PtMgPb (Imma)

This crystal was derived from PtCdPb (Imma; itself made from Au2Bi by substitution) by replacing Cd by Al, then replacing Al by Mg.

Method
We optimised the atoms and lattice with plane-wave LDA in VASP, keeping the symmetry. For comparison we relaxed it with the machine-learned potential PET-OMAD-S.

Computing times, on virtual CPUs of a shared server
Method | k-points | One run
LDA (VASP) | 8×8×8 | 2.7 min on 1 CPU
PET-OMAD-S | n/a | 1.5 s on 1 CPU
One run is the wall time to compute the 6-atom cell from scratch, at fixed geometry with those k-points, plus any analysis of its bands, orbitals and charges, which differs between methods.

A machine-learned potential finds that this structure, once disturbed, distorts and gains at least 34 meV per atom. The density of states is a broadened average over interpolated bands, and can be 20% or more from the value at the Fermi level itself.

Structure
Orthorhombic, Imma (No. 74), with a = 5.574 Å, b = 6.115 Å, c = 6.956 Å
Mg 4a (0, 0, 0)
Pt 4c (1/4, 1/4, 1/4)
Pb 4e (0, 1/4, 0.603)

Properties
Method | Formation energy (eV/atom) | Volume per atom (Å³) | Bulk modulus (GPa) | Density of states at E_F (states/eV per atom)
LDA | −0.424 | 19.76 | n/a | 0.34
PET-OMAD-S | −0.382 | 20.34 | 74 | n/a

It has no band gap in LDA, and the states at the Fermi level are mainly Pt d and Pb p.

Stability
At 0 K, PET-OMAD-S finds it unstable, with imaginary vibration at the zone centre (down to 41i cm⁻¹).